Relaxed structures: TaTe2

The amount of La in TaTe2 was varied, by putting it in place of one Ta atom (site 2 of 2) in cells of 54, 27 and 18 atoms. In each cell the atoms and the lattice relaxed.

La substituting for Ta (site 2 of 2) in TaTe2 (C2/m), 5.56% La, relaxed in r2SCAN+D3(BJ) (doubtful: the cells may differ in a second way, such as a distortion that only some of them made, so their differences needn't come from the stated change):
54
Lattice="0 -11.086 0 4.1578 -5.543 8.8413 -15.0122 0 -0.071" pbc="T T T"
Te -12.754 -9.31 0.047
Te -13.078 -5.543 -0.004
Ta -7.505 -5.543 -0.032
Te -12.754 -1.776 0.047
Te -5.549 -11.086 0.069
Ta 0.019 -7.769 0.076
Te -5.264 -7.33 0.072
Te -5.264 -3.756 0.072
Ta 0.019 -3.317 0.076
Ta -6.353 -7.326 2.52
Ta -6.353 -3.76 2.52
Ta -6.402 -11.086 2.553
Ta 1.224 -9.304 2.63
Ta 1.141 -5.543 2.583
Ta 1.224 -1.782 2.63
Te -8.383 -9.183 2.675
Te -0.855 -7.429 2.728
Te -8.419 -5.543 2.691
Te -0.855 -3.657 2.728
Te -8.383 -1.903 2.675
Te -11.641 -11.086 2.828
Te -0.842 -11.086 2.758
Te -4.381 -12.927 3.321
Te -4.381 -9.245 3.321
Te -11.847 -7.356 3.291
Te -4.306 -5.543 3.291
Te -11.847 -3.73 3.291
Te 0.788 -13.223 5.491
Te -6.556 -11.086 5.49
Te 0.788 -8.949 5.491
Te -6.491 -7.393 5.451
Te 0.89 -5.543 5.503
Te -6.491 -3.693 5.451
La -12.121 -11.086 5.828
Te -2.497 -14.741 6.1
Te -9.916 -13.171 6.134
Te -2.448 -11.086 6.073
Te -9.916 -9 6.134
Te -2.497 -7.431 6.1
Te -9.876 -5.543 6.081
Ta -12.012 -14.943 6.232
Ta -12.012 -7.229 6.232
Ta -4.484 -5.543 6.209
Ta -4.512 -12.872 6.255
Ta -4.512 -9.3 6.255
Te -5.595 -12.865 8.709
Te -5.595 -9.307 8.709
Te -5.306 -5.543 8.698
Te 1.928 -14.853 8.774
Ta -3.355 -14.447 8.804
Te 2.283 -11.086 8.83
Ta -3.355 -7.725 8.804
Te 1.928 -7.319 8.774
Ta -10.83 -5.543 8.764

La substituting for Ta (site 2 of 2) in TaTe2 (C2/m), 5.56% La, relaxed in rVV10 (doubtful: the cells may differ in a second way, such as a distortion that only some of them made, so their differences needn't come from the stated change):
54
Lattice="0 -11.2339 0 4.2095 -5.6169 8.9596 -15.2142 0 -0.0647" pbc="T T T"
Te -12.903 -9.433 0.041
Ta -7.609 -9.006 -0.029
Te -13.251 -5.617 -0.01
Ta -7.602 -5.617 -0.026
Te -1.902 -5.617 -0.001
Ta -7.609 -2.228 -0.029
Te -12.903 -1.801 0.041
Te -5.622 -11.234 0.066
Ta 0.023 -7.89 0.076
Te -5.313 -7.426 0.068
Te -5.313 -3.808 0.068
Ta 0.023 -3.344 0.076
Ta -6.442 -7.41 2.547
Ta -6.442 -3.824 2.547
Ta -6.494 -11.234 2.584
Ta 1.227 -9.441 2.644
Ta 1.136 -5.617 2.602
Ta 1.227 -1.793 2.644
Te -8.504 -9.3 2.729
Te -8.552 -5.617 2.741
Te -8.504 -1.934 2.729
Te -0.882 -11.234 2.8
Te -0.887 -7.536 2.774
Te -0.887 -3.698 2.774
Te -11.789 -11.234 2.876
Te -12.017 -7.456 3.338
Te -4.352 -5.617 3.335
Te -12.017 -3.778 3.338
Te -4.436 -13.101 3.368
Te -4.436 -9.367 3.368
Te -6.584 -7.494 5.532
Te -6.584 -3.74 5.532
Te 0.789 -13.389 5.568
Te -6.66 -11.234 5.576
Te 0.789 -9.079 5.568
Te 0.891 -5.617 5.58
La -12.284 -11.234 5.919
Te -2.526 -14.935 6.178
Te -10.04 -13.343 6.209
Te -2.466 -11.234 6.151
Te -10.04 -9.125 6.209
Te -2.526 -7.533 6.178
Te -9.994 -5.617 6.157
Ta -12.169 -15.149 6.333
Ta -12.169 -7.318 6.333
Ta -4.544 -5.617 6.305
Ta -4.571 -13.032 6.356
Ta -4.571 -9.436 6.356
Te -5.689 -13.036 8.843
Te -5.689 -9.432 8.843
Te -5.374 -5.617 8.83
Te 1.934 -15.053 8.896
Te 1.934 -7.415 8.896
Ta -10.974 -5.617 8.89

La substituting for Ta (site 2 of 2) in TaTe2 (C2/m), 5.56% La, relaxed in HSE06+D3(BJ) (doubtful: the cells may differ in a second way, such as a distortion that only some of them made, so their differences needn't come from the stated change):
54
Lattice="0 -10.8335 0 4.0585 -5.4168 8.6348 -14.3396 0 -0.2171" pbc="T T T"
Ta -14.302 -10.834 -0.207
Te -12.081 -9.093 -0.122
Ta -7.174 -8.725 -0.104
Ta -7.161 -5.417 -0.096
Ta -7.174 -2.108 -0.104
Te -12.081 -1.741 -0.122
Te -5.209 -10.834 -0.034
Te -4.93 -7.167 -0.01
Te -1.876 -5.417 0.028
Te -4.93 -3.667 -0.01
Ta 0.026 -7.587 0.072
Ta 0.026 -3.246 0.072
Ta -6.141 -10.834 2.393
Ta -6.065 -7.157 2.388
Ta -6.065 -3.677 2.388
Ta 1.044 -5.417 2.478
Te -11.014 -10.834 2.626
Ta 1.174 -9.111 2.557
Te -8.1 -8.961 2.566
Te -8.134 -5.417 2.575
Te -8.1 -1.873 2.566
Ta 1.174 -1.722 2.557
Te -0.91 -10.834 2.71
Te -0.92 -7.283 2.684
Te -0.92 -3.55 2.684
Te -11.25 -7.18 3.059
Te -11.25 -3.653 3.059
Te -4.104 -12.626 3.17
Te -4.104 -9.041 3.17
Te -4.013 -5.417 3.158
Te -6.262 -10.834 5.274
Te -6.198 -7.22 5.258
Te 0.846 -5.417 5.347
Te -6.198 -3.613 5.258
Te 0.761 -12.907 5.37
Te 0.761 -8.76 5.37
La -11.488 -10.834 5.573
Te -9.288 -12.855 5.809
Te -2.163 -10.834 5.848
Te -9.288 -8.812 5.809
Te -9.264 -5.417 5.773
Ta -11.388 -14.587 5.935
Te -2.211 -14.406 5.868
Te -2.211 -7.261 5.868
Ta -11.388 -7.08 5.935
Ta -4.224 -12.584 6.043
Ta -4.224 -9.083 6.043
Ta -4.181 -5.417 6.013
Te -5.345 -12.573 8.45
Te -8.351 -10.834 8.434
Te -5.345 -9.094 8.45
Te -5.062 -5.417 8.45
Te 1.841 -14.519 8.575
Te 1.841 -7.148 8.575

La substituting for Ta (site 2 of 2) in TaTe2 (C2/m), 11.1% La, relaxed in r2SCAN+D3(BJ) (doubtful: the cells may differ in a second way, such as a distortion that only some of them made, so their differences needn't come from the stated change):
27
Lattice="7.5102 -5.6439 0.1142 -7.5102 -5.6439 -0.1142 3.256 0 -8.8382" pbc="T T T"
Ta 3.246 -7.91 -8.794
Ta 3.246 -3.378 -8.794
Te 5.466 -9.482 -8.701
Te 5.151 -5.644 -8.722
Te 5.466 -1.806 -8.701
Te -5.038 -5.644 -6.192
Ta 4.524 -9.484 -6.143
Te 2.518 -7.54 -6.112
Ta 4.553 -5.644 -6.147
Te 2.518 -3.748 -6.112
Ta 4.524 -1.803 -6.143
Te -0.857 -5.644 -6.026
Te 6.503 -7.514 -5.425
Te 6.503 -3.773 -5.425
Te 4.093 -9.093 -3.29
Te 4.093 -2.194 -3.29
Te 4.158 -5.644 -3.191
La -1.355 -5.644 -3.009
Ta -1.215 -9.624 -2.579
Te 0.815 -7.764 -2.642
Te 8.446 -5.644 -2.606
Te 0.815 -3.524 -2.642
Ta -1.215 -1.664 -2.579
Te -2.236 -9.481 -0.069
Te -1.872 -5.644 -0.058
Te -2.236 -1.807 -0.069
Ta 7.497 -5.644 0.07

La substituting for Ta (site 2 of 2) in TaTe2 (C2/m), 11.1% La, relaxed in rVV10 (doubtful: the cells may differ in a second way, such as a distortion that only some of them made, so their differences needn't come from the stated change):
27
Lattice="7.6106 -5.7093 0.1071 -7.6106 -5.7093 -0.1071 3.3097 0 -8.9511" pbc="T T T"
Ta 3.308 -8.026 -8.898
Te 5.239 -5.709 -8.853
Ta 3.308 -3.393 -8.898
Te 5.585 -9.591 -8.828
Te 5.585 -1.828 -8.828
Ta 4.581 -9.607 -6.254
Te -5.125 -5.709 -6.251
Ta 4.585 -5.709 -6.256
Ta 4.581 -1.812 -6.254
Te 2.531 -7.638 -6.177
Te 2.531 -3.78 -6.177
Te -0.847 -5.709 -6.095
Te 6.58 -7.598 -5.496
Te 6.58 -3.821 -5.496
Te 4.147 -9.205 -3.333
Te 4.147 -2.213 -3.333
Te 4.222 -5.709 -3.24
La -1.366 -5.709 -3.041
Te 0.845 -7.846 -2.686
Te 8.58 -5.709 -2.656
Te 0.845 -3.573 -2.686
Ta -1.216 -9.735 -2.587
Ta -1.216 -1.684 -2.587
Te -2.28 -9.596 -0.054
Te -1.896 -5.709 -0.052
Te -2.28 -1.823 -0.054
Ta 7.616 -5.709 0.076

La substituting for Ta (site 2 of 2) in TaTe2 (C2/m), 11.1% La, relaxed in HSE06+D3(BJ) (doubtful: the cells may differ in a second way, such as a distortion that only some of them made, so their differences needn't come from the stated change):
27
Lattice="7.1707 -5.4937 0.1663 -7.1707 -5.4937 -0.1663 3.0431 0 -8.5454" pbc="T T T"
Ta -4.101 -5.494 -8.705
Te 0.822 -9.237 -8.588
Te 0.822 -1.75 -8.588
Ta 3.057 -7.702 -8.477
Te 4.946 -5.494 -8.481
Ta 3.057 -3.285 -8.477
Te 5.287 -9.224 -8.436
Te 5.287 -1.763 -8.436
Ta 4.248 -9.244 -5.953
Te -4.992 -5.494 -5.986
Ta 4.14 -5.494 -5.994
Ta 4.248 -1.744 -5.953
Te -0.762 -5.494 -5.887
Te 2.187 -7.39 -5.848
Te 2.187 -3.597 -5.848
Te 6.164 -7.284 -5.218
Te 6.164 -3.703 -5.218
Te 3.848 -8.865 -3.129
Te 3.911 -5.494 -3.096
Te 3.848 -2.122 -3.129
La -1.265 -5.494 -2.941
Te -6.185 -5.494 -2.823
Te 0.89 -7.537 -2.599
Te 0.89 -3.45 -2.599
Ta -1.144 -9.339 -2.487
Ta -1.144 -1.648 -2.487
Te -1.845 -5.494 -0.057

La substituting for Ta (site 2 of 2) in TaTe2 (C2/m), 16.7% La, relaxed in r2SCAN+D3(BJ):
18
Lattice="-0.0406 -7.6968 0.0184 -7.5206 -1.9643 -0.1383 -4.2782 1.9241 -9.0596" pbc="T T T"
Ta -11.763 -0.418 -9.154
Te -9.945 -5.781 -9.035
Te -6.146 -3.898 -8.994
Te -9.481 -2.034 -8.999
Ta -4.271 -1.551 -8.96
Ta -10.501 -5.85 -6.401
Ta -3.033 0.035 -6.365
Te -5.046 -1.895 -6.338
Te -8.494 -7.713 -6.172
Te -5.038 -5.764 -6.226
Te -8.581 -3.872 -5.723
Te -3.496 -3.591 -3.457
Te -3.467 -0.247 -3.503
La -1.439 -5.784 -2.935
Te -6.711 -5.678 -2.804
Ta -8.726 -3.893 -2.762
Te -6.67 -2.113 -2.766
Te -2.281 -1.888 -0.149

La substituting for Ta (site 2 of 2) in TaTe2 (C2/m), 16.7% La, relaxed in rVV10:
18
Lattice="-0.0388 -7.7942 0.0207 -7.5989 -1.9869 -0.1204 -4.3009 1.952 -9.155" pbc="T T T"
Ta -11.855 -0.417 -9.214
Te -10.005 -5.85 -9.124
Te -6.214 -3.932 -9.087
Te -9.531 -2.059 -9.091
Ta -4.294 -1.554 -9.055
Ta -3.066 0.045 -6.458
Te -5.106 -1.916 -6.391
Te -5.116 -5.835 -6.274
Ta -3.015 -3.958 -6.35
Te -8.554 -7.809 -6.21
Te -8.665 -3.919 -5.769
Te -3.518 -3.647 -3.486
Te -3.499 -0.241 -3.528
La -9.022 -7.846 -3.079
Te -6.743 -5.745 -2.826
Te -6.708 -2.137 -2.785
Ta -8.798 -3.94 -2.75
Te -2.32 -1.898 -0.135

La substituting for Ta (site 2 of 2) in TaTe2 (C2/m), 16.7% La, relaxed in HSE06+D3(BJ):
18
Lattice="-0.0351 -7.5053 0.0198 -7.1956 -1.9118 -0.1811 -4.1515 1.8808 -8.8132" pbc="T T T"
Te -9.463 -5.632 -8.885
Ta -11.295 -0.385 -8.942
Te -9.03 -1.994 -8.828
Te -6.018 -3.805 -8.72
Ta -4.14 -1.53 -8.707
Ta -2.956 0.05 -6.203
Te -8.111 -7.497 -6.058
Ta -2.973 -3.802 -6.142
Te -4.995 -1.832 -6.123
Te -5 -5.631 -6.017
Te -8.211 -3.78 -5.617
Te -3.413 -3.507 -3.36
Te -3.378 -0.231 -3.374
La -8.545 -7.539 -3.024
Te -6.308 -5.53 -2.81
Te -6.292 -2.049 -2.768
Ta -8.343 -3.792 -2.716
Te -2.253 -1.828 -0.112
